Relaxed structures from a DFT study of C on O's site in ZrO2 (P21/c)

They can include metastable forms and reference structures, such as a clean host or a free molecule. Learned potentials proposed many of the starting structures, and made any amorphous part.

A periodic cell (CO47Zr24, charge -1, atomic moments summing to 0.6 μB), relaxed in r2SCAN:
72
Lattice="6.0144 -5.2253 -5.2696 6.0144 5.2253 -5.2696 3.4302 0 10.5104" pbc="T T T"
O 8.508 0.837 -7.067
Zr 10.292 -0.206 -6.812
Zr 7.345 -2.825 -6.367
Zr 7.349 2.388 -6.365
O 9.091 -1.748 -6.096
O 10.87 1.271 -5.369
O 6.259 -1.27 -5.164
O 11.418 -1.268 -5.173
O 6.243 3.938 -5.161
O 8.094 -3.452 -4.424
O 8.074 1.76 -4.423
Zr 9.847 -2.387 -4.174
Zr 9.845 2.82 -4.161
Zr 12.096 0.233 -3.776
Zr 6.91 0.204 -3.741
O 8.658 -0.861 -3.473
O 5.222 -3.87 -2.781
O 5.338 1.341 -2.753
O 10.475 1.311 -2.746
O 10.983 -1.359 -2.543
O 5.809 -1.336 -2.55
O 5.822 3.859 -2.53
O 7.635 0.808 -1.789
O 12.801 0.81 -1.802
O 2.501 0.862 -1.8
C 7.529 -4.542 -1.609
Zr 4.241 -0.216 -1.536
Zr 9.4 -0.241 -1.542
Zr 14.565 -0.223 -1.543
Zr 6.42 -2.825 -1.101
Zr 6.495 2.389 -1.114
O 8.234 -1.816 -0.862
O 8.289 3.362 -0.88
O 3.075 -1.771 -0.847
O 10.053 1.244 -0.124
O 4.903 1.282 -0.125
O 10.547 -1.276 0.091
O 5.351 -1.221 0.105
O 12.368 1.745 0.8
O 7.206 1.78 0.837
O 7.117 -3.317 0.977
Zr 8.942 -2.408 1.088
Zr 8.975 2.816 1.083
Zr 6.047 0.214 1.518
Zr 11.206 0.207 1.509
Zr 0.942 0.228 1.555
O 2.688 -0.852 1.757
O 12.937 -0.881 1.78
O 7.836 -0.792 1.754
O 7.823 4.391 1.756
O 9.622 -3.886 2.501
O 4.478 1.336 2.518
O 9.632 1.345 2.502
O 5.03 -1.401 2.702
O 10.109 -1.362 2.721
O 10.119 3.873 2.731
O 6.79 0.844 3.458
Zr 3.418 -0.241 3.74
Zr 8.537 -0.221 3.711
Zr 5.622 -2.861 4.133
Zr 5.618 2.388 4.155
O 7.37 -1.773 4.39
O 7.364 3.457 4.406
O 9.201 -3.952 5.118
O 9.193 1.251 5.129
O 4.063 1.264 5.161
O 4.553 -1.29 5.38
O 6.378 1.74 6.077
Zr 8.099 -2.401 6.339
Zr 8.117 2.828 6.342
Zr 5.185 0.214 6.777
O 6.92 -0.864 7.046

A periodic cell (CO47Zr24, charge +1, atomic moments summing to 0.7 μB), relaxed in r2SCAN:
72
Lattice="6.0144 -5.2253 -5.2696 6.0144 5.2253 -5.2696 3.4302 0 10.5104" pbc="T T T"
O 8.539 0.859 -7.104
Zr 10.227 -0.24 -6.758
Zr 7.343 2.37 -6.392
O 9.033 -1.793 -5.984
O 10.932 1.276 -5.399
O 6.283 -1.311 -5.151
O 6.21 3.864 -5.189
O 11.403 -1.261 -5.146
O 8.113 1.709 -4.509
Zr 9.822 2.818 -4.191
Zr 9.907 -2.339 -4.087
O 8.105 -3.521 -3.932
Zr 6.923 0.225 -3.751
Zr 12.1 0.249 -3.787
O 8.672 -0.835 -3.442
O 10.548 1.363 -2.783
O 5.352 -3.923 -2.737
O 5.336 1.339 -2.748
C 8.016 -3.637 -2.541
O 5.803 -1.314 -2.54
O 10.993 -1.321 -2.513
O 5.804 3.876 -2.507
O 7.721 0.983 -1.899
O 12.912 0.982 -1.936
O 2.494 0.892 -1.76
Zr 14.546 -0.236 -1.575
Zr 4.225 -0.207 -1.52
Zr 9.401 -0.182 -1.539
Zr 6.494 -2.766 -1.14
Zr 6.486 2.379 -1.109
O 3.042 -1.735 -0.82
O 8.143 3.633 -0.797
O 8.12 -1.503 -0.687
O 10.1 1.298 -0.157
O 4.914 1.284 -0.116
O 5.377 -1.27 0.099
O 10.546 -1.274 0.097
O 7.377 -3.659 0.559
O 7.308 1.674 0.736
O 12.463 1.666 0.747
Zr 8.976 -2.381 1.039
Zr 8.981 2.847 1.071
Zr 0.769 0.047 1.504
Zr 6.1 0.207 1.495
Zr 11.229 0.22 1.485
O 2.573 -0.929 1.816
O 7.722 -1.007 1.901
O 12.913 -0.944 1.858
O 7.746 4.281 1.85
O 9.636 -3.88 2.461
O 4.591 1.339 2.48
O 9.654 1.333 2.467
O 4.933 -1.319 2.74
O 10.115 -1.349 2.709
O 10.102 3.884 2.72
O 6.879 0.92 3.395
Zr 3.39 -0.214 3.663
Zr 8.535 -0.231 3.724
Zr 5.648 -2.818 4.135
Zr 10.73 -2.781 4.059
Zr 5.638 2.383 4.133
O 7.347 -1.697 4.506
O 7.303 3.548 4.479
O 9.325 -3.984 5.128
O 9.201 1.236 5.127
O 4.058 1.276 5.086
O 4.53 -1.27 5.363
O 6.38 1.686 6.045
Zr 8.065 2.781 6.347
Zr 8.119 -2.385 6.373
Zr 5.174 0.198 6.771
O 6.89 -0.907 7.097

A periodic cell (CO47Zr24, charge +3, atomic moments summing to 0.7 μB), relaxed in r2SCAN:
72
Lattice="6.0144 -5.2253 -5.2696 6.0144 5.2253 -5.2696 3.4302 0 10.5104" pbc="T T T"
O 8.481 0.827 -7.063
Zr 10.168 -0.282 -6.771
Zr 7.342 2.394 -6.378
O 9.042 -1.865 -5.984
O 10.801 1.256 -5.339
O 6.306 -1.282 -5.176
O 11.438 -1.251 -5.201
O 6.214 3.95 -5.159
O 8.008 1.852 -4.37
Zr 9.973 -2.337 -4.12
Zr 9.756 2.861 -4.141
Zr 6.937 0.192 -3.757
Zr 12.099 0.232 -3.771
O 8.795 -0.687 -3.587
O 8.067 -3.301 -3.517
O 5.336 -3.943 -2.68
O 5.355 1.346 -2.74
O 10.511 1.36 -2.734
O 11.054 -1.323 -2.562
O 5.789 -1.345 -2.55
O 5.817 3.894 -2.529
C 8.15 -3.466 -2.153
O 12.89 0.946 -1.913
O 7.635 0.729 -1.744
O 2.462 0.87 -1.745
Zr 14.553 -0.223 -1.567
Zr 9.464 -0.138 -1.642
Zr 4.211 -0.166 -1.538
O 8.358 -2.288 -1.428
Zr 6.186 -2.802 -1.085
Zr 6.507 2.378 -1.119
O 8.206 3.554 -0.872
O 3.073 -1.757 -0.807
O 10.104 1.285 -0.154
O 4.897 1.296 -0.104
O 10.382 -1.28 0.016
O 5.366 -1.252 0.095
O 7.243 -3.537 0.603
O 12.467 1.673 0.768
O 7.253 1.766 0.776
Zr 8.971 -2.495 1.045
Zr 8.983 2.838 1.073
Zr 0.782 0.086 1.542
Zr 6.099 0.227 1.488
Zr 11.193 0.212 1.468
O 7.792 -0.931 1.67
O 12.884 -0.95 1.849
O 2.598 -0.744 1.841
O 7.804 4.36 1.797
O 9.61 -3.869 2.467
O 9.644 1.337 2.459
O 4.581 1.366 2.513
O 10.102 -1.356 2.659
O 4.956 -1.333 2.725
O 10.107 3.88 2.737
O 6.856 0.869 3.402
Zr 3.484 -0.227 3.736
Zr 8.554 -0.198 3.683
Zr 10.716 -2.746 4.022
Zr 5.653 2.383 4.143
Zr 5.664 -2.822 4.152
O 7.402 -1.731 4.437
O 7.325 3.526 4.45
O 4.077 1.231 5.146
O 9.199 1.248 5.112
O 9.395 -3.941 5.174
O 4.566 -1.287 5.369
O 6.369 1.72 6.061
Zr 8.124 -2.38 6.336
Zr 8.086 2.786 6.346
Zr 5.198 0.185 6.784
O 6.915 -0.881 7.071

A periodic cell (CO47Zr24, charge +6), relaxed in r2SCAN:
72
Lattice="6.0144 -5.2253 -5.2696 6.0144 5.2253 -5.2696 3.4302 0 10.5104" pbc="T T T"
O 8.664 0.956 -7.155
Zr 10.283 -0.239 -6.808
Zr 7.366 2.352 -6.356
Zr 7.344 -2.837 -6.342
O 9.062 -1.744 -6.058
O 11.049 1.267 -5.348
O 11.391 -1.341 -5.204
O 6.204 3.896 -5.192
O 6.246 -1.317 -5.147
O 8.14 1.634 -4.517
O 8.117 -3.636 -4.387
Zr 9.746 -2.408 -4.188
Zr 9.847 2.711 -4.211
Zr 6.896 0.2 -3.767
Zr 11.972 0.046 -3.723
O 8.577 -0.935 -3.416
O 5.239 1.297 -2.777
O 5.568 -3.931 -2.73
O 10.459 1.277 -2.745
O 10.93 -1.354 -2.577
O 5.751 -1.334 -2.563
O 5.83 3.827 -2.561
O 12.855 0.863 -1.966
O 2.512 0.872 -1.852
O 7.645 0.949 -1.869
Zr 14.582 -0.186 -1.631
Zr 4.177 -0.252 -1.532
Zr 9.331 -0.21 -1.545
Zr 6.375 -2.641 -1.166
Zr 6.27 2.301 -1.196
O 7.712 -4.847 -1.12
Zr 11.68 2.298 -1.148
O 8.202 -1.829 -0.827
O 3.005 -1.69 -0.707
C 8.246 -4.255 -0.113
O 4.892 1.215 -0.126
O 10.063 1.248 -0.109
O 5.424 -1.3 0.048
O 10.579 -1.297 0.066
O 7.307 1.821 0.611
O 12.463 1.657 0.699
O 7.511 -3.658 0.766
Zr 9.162 -2.218 1.222
Zr 9.053 2.714 1.185
Zr 0.834 0.065 1.407
Zr 6.195 0.264 1.414
Zr 11.29 0.227 1.514
O 7.805 4.315 1.669
O 7.851 -0.851 1.765
O 12.954 -0.937 1.805
O 2.551 -1.07 2.05
O 9.67 -3.834 2.507
O 4.521 1.306 2.516
O 9.691 1.324 2.539
O 5.133 -1.439 2.579
O 10.121 3.87 2.708
O 10.179 -1.286 2.785
O 6.859 0.922 3.307
Zr 3.739 -0.3 3.433
Zr 8.537 -0.223 3.761
Zr 5.758 2.487 4.059
O 7.325 -1.719 4.437
O 7.388 3.488 4.362
O 9.205 -4.008 5.108
O 9.184 1.246 5.138
O 4.309 -1.326 5.195
O 3.532 1.124 5.193
O 6.179 1.692 5.926
Zr 8.127 -2.441 6.31
Zr 8.053 2.77 6.32
Zr 5.224 0.127 6.859
O 6.848 -0.992 7.095

A periodic cell (CO47Zr24, charge +5, atomic moments summing to 0.6 μB), relaxed in r2SCAN:
72
Lattice="6.0144 -5.2253 -5.2696 6.0144 5.2253 -5.2696 3.4302 0 10.5104" pbc="T T T"
O 8.508 0.875 -7.105
Zr 10.207 -0.222 -6.835
Zr 7.331 2.389 -6.372
O 9.043 -1.797 -6.041
O 11.466 -1.21 -5.261
O 10.818 1.291 -5.344
O 6.293 -1.27 -5.184
O 6.201 3.929 -5.18
O 7.986 1.835 -4.362
Zr 9.989 -2.224 -4.274
Zr 9.727 2.844 -4.141
Zr 12.129 0.246 -3.774
Zr 6.914 0.18 -3.744
O 8.025 -3.314 -3.563
O 8.775 -0.706 -3.583
O 5.348 1.333 -2.705
O 10.523 1.363 -2.73
O 5.459 -3.96 -2.645
O 11.08 -1.327 -2.609
O 5.833 3.869 -2.558
O 5.787 -1.347 -2.549
C 8.653 -3.325 -2.374
O 12.921 0.969 -1.948
Zr 9.496 -0.117 -1.654
O 7.637 0.692 -1.718
O 2.467 0.889 -1.731
Zr 14.559 -0.221 -1.566
O 8.364 -2.358 -1.483
Zr 4.186 -0.167 -1.531
Zr 6.199 -2.752 -1.068
Zr 6.511 2.347 -1.12
O 3.032 -1.73 -0.771
O 8.21 3.501 -0.844
O 10.121 1.258 -0.136
O 10.375 -1.312 0.007
O 4.88 1.289 -0.023
O 5.352 -1.282 0.07
O 7.29 -3.543 0.537
O 12.502 1.65 0.751
O 7.233 1.759 0.792
Zr 9.013 -2.542 1.069
Zr 8.97 2.806 1.11
Zr 6.163 0.148 1.447
Zr 0.806 0.027 1.494
Zr 11.193 0.216 1.482
O 7.794 -0.932 1.596
O 12.892 -0.93 1.828
O 7.821 4.366 1.79
O 2.605 -0.757 1.915
O 9.625 -3.872 2.503
O 9.607 1.321 2.486
O 4.966 -1.315 2.719
O 10.049 -1.337 2.673
O 3.995 1.574 2.733
O 10.108 3.873 2.744
O 6.639 0.849 3.347
Zr 8.512 -0.17 3.699
Zr 3.525 -0.361 3.841
Zr 10.701 -2.732 4.027
Zr 5.692 -2.847 4.167
Zr 5.651 2.445 4.226
O 7.392 -1.707 4.44
O 7.317 3.527 4.459
O 9.153 1.243 5.117
O 9.397 -3.941 5.176
O 4.07 1.168 5.209
O 4.585 -1.349 5.397
O 6.354 1.738 6.087
Zr 8.141 -2.388 6.331
Zr 8.091 2.779 6.369
Zr 5.207 0.161 6.817
O 6.92 -0.895 7.089

A periodic cell (CO47Zr24, charge +6), relaxed in r2SCAN:
72
Lattice="6.0144 -5.2253 -5.2696 6.0144 5.2253 -5.2696 3.4302 0 10.5104" pbc="T T T"
O 8.539 0.861 -7.073
Zr 10.213 -0.277 -6.786
Zr 7.317 -2.767 -6.359
Zr 7.335 2.355 -6.36
O 9.096 -1.775 -5.881
O 10.764 1.222 -5.258
O 11.575 -1.247 -5.237
O 6.179 3.88 -5.167
O 6.29 -1.282 -5.107
Zr 10.246 -2.425 -4.286
O 8.042 1.703 -4.332
Zr 9.694 2.868 -4.062
O 7.95 -3.293 -3.927
Zr 6.768 0.232 -3.732
Zr 12.141 0.249 -3.728
O 8.511 -1.257 -3.269
C 8.089 -2.457 -2.957
O 5.334 1.306 -2.725
O 10.497 1.356 -2.689
O 5.486 -3.995 -2.596
O 10.99 -1.28 -2.605
O 5.788 -1.384 -2.477
O 5.821 3.827 -2.549
O 12.909 0.975 -1.919
O 7.696 0.683 -1.776
O 8.067 -2.817 -1.738
O 2.502 0.898 -1.669
Zr 4.18 -0.209 -1.492
Zr 14.545 -0.241 -1.535
Zr 9.559 -0.034 -1.528
Zr 6.625 2.356 -1.15
Zr 6.081 -2.796 -0.935
O 8.283 3.52 -0.857
O 3.022 -1.75 -0.701
O 4.997 1.265 -0.124
O 10.14 1.285 -0.083
O 10.283 -1.319 0.019
O 5.309 -1.27 0.178
O 7.274 -3.501 0.587
O 12.492 1.631 0.798
O 7.264 1.759 0.797
Zr 8.994 2.832 1.133
Zr 9.013 -2.528 1.198
Zr 0.741 -0.013 1.49
Zr 6.146 0.197 1.547
Zr 11.204 0.198 1.543
O 7.8 -0.96 1.743
O 7.813 4.361 1.818
O 12.872 -0.975 1.897
O 2.572 -0.696 1.943
O 9.643 1.31 2.512
O 4.522 1.354 2.517
O 9.655 -3.898 2.562
O 10.129 -1.381 2.748
O 4.971 -1.344 2.78
O 10.11 3.857 2.772
O 6.823 0.861 3.437
Zr 8.544 -0.214 3.728
Zr 3.578 -0.259 3.801
Zr 5.715 -2.812 4.206
Zr 5.615 2.387 4.16
O 7.405 -1.728 4.516
O 7.246 3.556 4.492
O 9.318 -3.982 5.195
O 4.017 1.234 5.176
O 9.166 1.242 5.15
O 4.595 -1.285 5.408
O 6.318 1.703 6.068
Zr 8.113 -2.424 6.39
Zr 8.018 2.764 6.356
Zr 5.205 0.167 6.846
O 6.909 -0.915 7.147

A periodic cell (CO47Zr24, charge +2), relaxed in r2SCAN:
72
Lattice="6.0144 -5.2253 -5.2696 6.0144 5.2253 -5.2696 3.4302 0 10.5104" pbc="T T T"
O 8.58 0.88 -7.085
Zr 10.318 -0.171 -6.726
C 13.026 -0.166 -6.686
Zr 7.367 -2.804 -6.401
Zr 7.372 2.37 -6.351
O 9.091 -1.726 -6.081
O 10.809 1.318 -5.322
O 6.258 -1.262 -5.157
O 11.347 -1.338 -5.104
O 6.213 3.928 -5.143
O 8.084 -3.455 -4.424
O 8.071 1.772 -4.431
Zr 9.78 -2.352 -4.14
Zr 9.837 2.816 -4.148
Zr 12.085 0.192 -3.782
Zr 6.899 0.24 -3.725
O 8.627 -0.82 -3.453
O 5.474 -3.851 -2.764
O 10.498 1.335 -2.728
O 5.348 1.493 -2.734
O 5.803 -1.304 -2.519
O 10.947 -1.334 -2.525
O 6.168 4.171 -2.283
O 12.837 0.865 -1.87
O 2.512 0.883 -1.848
O 7.689 0.942 -1.8
Zr 14.551 -0.213 -1.57
Zr 4.219 -0.251 -1.536
Zr 9.394 -0.218 -1.525
Zr 6.445 -2.896 -1.065
Zr 6.411 2.33 -1.049
O 8.257 -1.88 -0.929
O 3.049 -1.721 -0.797
O 7.859 4.065 -0.81
O 4.918 1.214 -0.109
O 10.06 1.265 -0.101
O 5.427 -1.326 0.089
O 10.561 -1.275 0.1
O 7.299 1.752 0.738
O 7.246 -3.496 0.795
O 12.435 1.698 0.778
Zr 8.987 -2.418 1.061
Zr 9.023 2.787 1.191
Zr 0.926 0.208 1.379
Zr 6.096 0.195 1.486
Zr 11.279 0.188 1.524
O 7.816 -0.871 1.749
O 13.104 -0.885 1.846
O 2.684 -0.807 1.785
O 7.782 4.295 1.829
O 9.634 -3.897 2.455
O 4.468 1.342 2.489
O 9.684 1.333 2.511
O 5.002 -1.347 2.729
O 10.132 -1.348 2.717
O 10.132 3.868 2.738
O 6.819 0.891 3.37
Zr 3.52 -0.186 3.641
Zr 8.537 -0.242 3.706
Zr 5.596 2.402 4.095
Zr 5.644 -2.882 4.153
O 7.339 -1.725 4.429
O 7.319 3.484 4.395
O 9.213 -3.943 5.075
O 4.038 1.246 5.093
O 9.19 1.245 5.117
O 4.402 -1.321 5.315
O 6.341 1.698 6.002
Zr 8.02 2.762 6.232
Zr 8.143 -2.38 6.34
Zr 5.169 0.186 6.767
O 6.9 -0.895 7.053

A periodic cell (CO47Zr24, charge +2), relaxed in r2SCAN:
72
Lattice="6.0144 -5.2253 -5.2696 6.0144 5.2253 -5.2696 3.4302 0 10.5104" pbc="T T T"
O 8.613 0.919 -7.115
Zr 10.324 -0.208 -6.79
Zr 7.369 -2.827 -6.399
Zr 7.388 2.371 -6.359
O 9.075 -1.724 -6.081
O 10.82 1.319 -5.342
O 6.26 -1.277 -5.159
O 11.358 -1.318 -5.16
O 6.252 3.948 -5.199
O 8.098 -3.522 -4.425
O 8.091 1.754 -4.447
Zr 9.784 -2.362 -4.165
Zr 9.838 2.832 -4.151
Zr 12.059 0.194 -3.79
Zr 6.908 0.229 -3.748
O 8.622 -0.856 -3.441
O 5.522 -3.923 -2.762
O 5.311 1.317 -2.754
O 10.504 1.346 -2.748
O 5.849 3.849 -2.566
O 5.807 -1.367 -2.53
O 10.962 -1.318 -2.541
O 2.532 0.885 -1.856
O 12.856 0.9 -1.911
O 7.705 1.002 -1.849
Zr 4.237 -0.264 -1.552
Zr 14.563 -0.211 -1.604
Zr 9.39 -0.202 -1.538
C 7.32 -5.01 -1.06
Zr 6.458 -2.87 -1.06
Zr 6.344 2.346 -1.14
O 8.238 -1.786 -0.875
O 7.801 4.269 -0.795
O 3.029 -1.679 -0.741
O 4.914 1.235 -0.139
O 10.061 1.292 -0.119
O 5.43 -1.301 0.086
O 10.569 -1.251 0.084
O 12.447 1.691 0.744
O 7.309 1.792 0.674
O 7.308 -3.535 0.777
Zr 9.029 -2.385 1.061
Zr 9.04 2.773 1.197
Zr 0.887 0.143 1.39
Zr 6.14 0.235 1.457
Zr 11.263 0.206 1.508
O 7.825 -0.87 1.762
O 12.964 -0.893 1.819
O 7.771 4.274 1.818
O 2.616 -0.849 1.924
O 9.66 -3.888 2.449
O 9.676 1.334 2.515
O 4.52 1.36 2.467
O 5.042 -1.34 2.695
O 10.13 -1.343 2.723
O 10.143 3.87 2.72
O 6.856 0.926 3.349
Zr 8.549 -0.232 3.718
Zr 3.621 -0.127 3.653
Zr 5.656 -2.87 4.133
Zr 5.674 2.445 4.117
O 7.334 -1.696 4.448
O 7.357 3.53 4.449
O 9.213 -3.958 5.079
O 4.112 1.295 5.099
O 9.216 1.261 5.118
O 4.387 -1.3 5.301
O 6.412 1.706 6.021
Zr 8.147 -2.398 6.331
Zr 8.103 2.817 6.329
Zr 5.216 0.215 6.764
O 6.888 -0.949 7.075

A periodic cell (CO47Zr24, charge +1, atomic moments summing to 0.6 μB), relaxed in r2SCAN:
72
Lattice="6.0144 -5.2253 -5.2696 6.0144 5.2253 -5.2696 3.4302 0 10.5104" pbc="T T T"
O 8.568 0.935 -7.103
Zr 10.273 -0.208 -6.784
Zr 7.319 -2.801 -6.371
Zr 7.342 2.41 -6.386
O 9.053 -1.721 -6.078
O 10.865 1.32 -5.344
O 6.234 -1.255 -5.176
O 11.375 -1.288 -5.177
O 6.231 3.981 -5.177
O 8.032 -3.462 -4.376
O 8.043 1.809 -4.426
Zr 9.786 -2.41 -4.166
Zr 9.774 2.87 -4.126
Zr 6.895 0.24 -3.761
Zr 11.995 0.163 -3.776
O 8.636 -0.843 -3.487
O 5.413 -3.856 -2.764
O 10.452 1.323 -2.762
O 5.315 1.38 -2.758
O 5.758 -1.273 -2.577
O 10.966 -1.334 -2.553
O 5.843 3.915 -2.526
O 12.879 1.007 -2.032
O 7.613 0.831 -1.83
O 2.487 0.909 -1.813
Zr 9.362 -0.208 -1.556
Zr 14.529 -0.198 -1.613
Zr 4.197 -0.164 -1.533
Zr 6.332 -2.685 -1.146
Zr 6.489 2.39 -1.119
O 8.185 -1.74 -0.854
O 8.293 3.332 -0.877
C 7.584 -4.431 -0.825
O 3.023 -1.674 -0.762
O 10.087 1.248 -0.137
O 4.878 1.282 -0.114
O 10.535 -1.272 0.091
O 5.349 -1.243 0.118
O 7.449 -3.792 0.44
O 12.439 1.681 0.724
O 7.23 1.7 0.789
Zr 9.026 -2.359 1.048
Zr 8.951 2.803 1.076
Zr 0.826 0.179 1.457
Zr 6.026 0.222 1.518
Zr 11.225 0.23 1.505
O 7.733 -0.974 1.796
O 12.944 -0.875 1.827
O 7.726 4.291 1.787
O 2.574 -0.765 1.924
O 9.623 -3.853 2.465
O 4.456 1.334 2.53
O 9.644 1.333 2.48
O 4.981 -1.39 2.707
O 10.118 -1.327 2.711
O 10.081 3.898 2.721
O 6.827 0.901 3.395
Zr 8.532 -0.217 3.697
Zr 3.433 -0.241 3.825
Zr 5.616 -2.844 4.117
Zr 5.644 2.397 4.13
O 7.32 -1.689 4.448
O 7.311 3.569 4.445
O 9.177 -3.951 5.087
O 4.12 1.286 5.146
O 9.193 1.285 5.1
O 4.539 -1.271 5.374
O 6.408 1.73 6.046
Zr 8.082 -2.365 6.312
Zr 8.091 2.842 6.342
Zr 5.187 0.233 6.776
O 6.862 -0.907 7.092

A periodic cell (CO47Zr24, charge +1, atomic moments summing to 0.6 μB), relaxed in r2SCAN:
72
Lattice="6.0144 -5.2253 -5.2696 6.0144 5.2253 -5.2696 3.4302 0 10.5104" pbc="T T T"
O 8.502 0.894 -7.066
Zr 10.222 -0.22 -6.789
Zr 7.346 -2.784 -6.362
Zr 7.357 2.436 -6.355
O 9.089 -1.734 -6.077
O 10.821 1.275 -5.341
O 11.424 -1.24 -5.159
O 6.275 -1.226 -5.148
O 6.271 4.032 -5.129
O 8.127 -3.459 -4.47
O 8.062 1.829 -4.372
Zr 9.864 -2.376 -4.151
Zr 9.79 2.903 -4.124
Zr 6.916 -4.91 -3.721
Zr 6.921 0.239 -3.73
Zr 12.085 0.236 -3.741
O 8.682 -0.809 -3.476
O 5.314 -3.867 -2.718
O 5.374 1.403 -2.737
O 10.46 1.355 -2.715
O 5.791 -1.298 -2.532
O 11.014 -1.313 -2.533
O 5.848 3.955 -2.494
O 2.508 0.91 -1.804
O 12.815 0.88 -1.813
C 8.063 -3.69 -1.733
O 7.639 0.765 -1.714
Zr 9.462 -0.146 -1.596
Zr 14.566 -0.183 -1.531
Zr 4.238 -0.129 -1.523
O 8.345 -2.408 -1.193
Zr 6.212 -2.774 -1.099
Zr 6.516 2.448 -1.101
O 3.091 -1.706 -0.79
O 8.233 3.567 -0.831
O 4.931 1.332 -0.124
O 10.078 1.305 -0.13
O 5.37 -1.182 0.125
O 10.403 -1.244 0.053
O 7.145 -3.395 0.842
O 7.254 1.825 0.818
O 12.402 1.766 0.811
Zr 8.959 -2.466 1.098
Zr 8.997 2.88 1.097
Zr 11.186 0.237 1.503
Zr 6.114 0.269 1.503
O 7.853 -0.829 1.686
O 12.924 -0.85 1.795
O 7.824 4.423 1.793
O 2.602 -0.791 1.895
O 9.617 -3.848 2.517
O 4.588 1.38 2.504
O 9.639 1.38 2.495
O 5.012 -1.332 2.72
O 10.135 -1.329 2.715
O 10.129 3.914 2.75
O 6.853 0.883 3.444
Zr 8.579 -0.179 3.701
Zr 3.501 -0.195 3.75
Zr 5.653 -2.805 4.162
Zr 5.663 2.413 4.159
O 7.394 -1.721 4.409
O 7.374 3.517 4.435
O 9.219 1.303 5.129
O 9.211 -3.907 5.155
O 4.134 1.26 5.201
O 4.585 -1.259 5.388
O 6.41 1.788 6.083
Zr 8.096 -2.348 6.331
Zr 8.137 2.883 6.362
Zr 5.223 0.248 6.794
O 6.938 -0.825 7.064

A periodic cell (CO47Zr24), relaxed in r2SCAN:
72
Lattice="6.0144 -5.2253 -5.2696 6.0144 5.2253 -5.2696 3.4302 0 10.5104" pbc="T T T"
O 8.547 0.862 -7.084
Zr 10.331 -0.195 -6.821
Zr 7.36 -2.833 -6.376
Zr 7.379 2.384 -6.354
O 9.076 -1.744 -6.102
O 10.858 1.285 -5.363
O 6.26 -1.262 -5.182
O 11.359 -1.294 -5.175
O 6.258 3.946 -5.171
O 8.053 -3.461 -4.379
O 8.085 1.77 -4.434
Zr 9.795 -2.361 -4.179
Zr 9.872 2.837 -4.178
Zr 6.904 0.212 -3.752
Zr 12.101 0.218 -3.807
O 8.645 -0.837 -3.458
O 5.314 -3.889 -2.801
O 5.317 1.293 -2.766
O 10.498 1.342 -2.759
O 5.84 -1.374 -2.564
O 10.979 -1.325 -2.554
O 5.742 3.776 -2.605
O 12.809 0.825 -1.825
O 2.522 0.859 -1.821
O 7.689 0.95 -1.823
Zr 4.282 -0.277 -1.555
Zr 14.571 -0.202 -1.56
Zr 9.399 -0.209 -1.547
C 7.344 -5.011 -1.342
Zr 6.387 2.379 -1.156
Zr 6.555 -3.01 -1.076
O 7.79 4.071 -0.985
O 8.285 -1.844 -0.893
O 3.076 -1.751 -0.825
O 4.906 1.253 -0.134
O 10.022 1.312 -0.143
O 5.428 -1.27 0.071
O 10.565 -1.229 0.079
O 7.273 1.826 0.717
O 12.373 1.763 0.772
O 7.159 -3.32 0.977
Zr 8.981 -2.38 1.084
Zr 9.013 2.813 1.156
Zr 0.905 0.147 1.529
Zr 6.096 0.23 1.459
Zr 11.238 0.225 1.503
O 7.862 -0.758 1.716
O 12.93 -0.869 1.759
O 2.706 -0.81 1.776
O 7.821 4.367 1.774
O 9.642 -3.882 2.478
O 4.485 1.372 2.489
O 9.647 1.371 2.509
O 10.11 -1.351 2.719
O 5.038 -1.342 2.695
O 10.14 3.88 2.723
O 6.807 0.898 3.386
Zr 8.539 -0.214 3.702
Zr 3.519 -0.109 3.686
Zr 5.641 -2.856 4.11
Zr 5.641 2.441 4.127
O 7.356 -1.731 4.383
O 7.377 3.477 4.4
O 9.19 -3.949 5.098
O 4.089 1.306 5.137
O 9.2 1.256 5.119
O 4.406 -1.276 5.307
O 6.378 1.732 6.045
Zr 8.142 -2.402 6.33
Zr 8.097 2.81 6.316
Zr 5.206 0.218 6.783
O 6.909 -0.9 7.04

A periodic cell (CO47Zr24), relaxed in r2SCAN:
72
Lattice="6.0144 -5.2253 -5.2696 6.0144 5.2253 -5.2696 3.4302 0 10.5104" pbc="T T T"
O 8.563 0.872 -7.078
Zr 10.343 -0.147 -6.749
Zr 7.367 -2.782 -6.395
Zr 7.365 2.385 -6.362
O 9.11 -1.714 -6.108
O 10.81 1.338 -5.345
O 6.259 -1.244 -5.175
O 11.389 -1.286 -5.139
O 6.191 3.939 -5.121
O 8.066 -3.382 -4.415
O 8.055 1.804 -4.413
Zr 9.834 -2.367 -4.173
Zr 9.828 2.849 -4.137
Zr 12.121 0.233 -3.831
Zr 6.915 0.234 -3.724
O 8.664 -0.8 -3.504
O 5.287 -3.798 -2.811
O 10.479 1.32 -2.744
O 5.412 1.599 -2.747
O 10.971 -1.356 -2.558
O 5.797 -1.276 -2.54
O 6.33 4.325 -2.139
O 12.815 0.839 -1.863
O 2.51 0.895 -1.814
O 7.607 0.745 -1.746
Zr 9.41 -0.235 -1.552
Zr 14.541 -0.207 -1.578
C 7.137 -4.996 -1.508
Zr 4.234 -0.207 -1.514
Zr 6.448 -2.867 -1.13
O 8.288 -1.92 -0.962
Zr 6.57 2.391 -1.046
O 8.437 3.194 -0.908
O 3.048 -1.711 -0.824
O 10.109 1.2 -0.1
O 4.915 1.26 -0.11
O 5.372 -1.267 0.091
O 10.568 -1.298 0.085
O 12.413 1.729 0.778
O 7.155 -3.338 0.877
O 7.216 1.782 0.857
Zr 8.962 -2.406 1.062
Zr 9.017 2.784 1.095
Zr 0.91 0.274 1.422
Zr 6.024 0.195 1.513
Zr 11.277 0.195 1.511
O 7.829 -0.806 1.716
O 7.854 4.392 1.706
O 13.127 -0.879 1.824
O 2.675 -0.757 1.751
O 9.623 -3.873 2.475
O 4.439 1.332 2.512
O 9.691 1.325 2.492
O 4.967 -1.373 2.722
O 10.137 -1.344 2.699
O 10.123 3.876 2.752
O 6.785 0.844 3.424
Zr 3.323 -0.243 3.749
Zr 8.533 -0.223 3.674
Zr 5.608 -2.857 4.124
Zr 5.551 2.365 4.088
O 7.322 3.449 4.322
O 7.363 -1.76 4.367
O 9.21 -3.936 5.066
O 3.982 1.237 5.13
O 9.186 1.248 5.099
O 4.566 -1.29 5.387
O 6.31 1.723 6.008
Zr 8.016 2.757 6.197
Zr 8.103 -2.347 6.316
Zr 5.15 0.193 6.774
O 6.928 -0.823 7.042
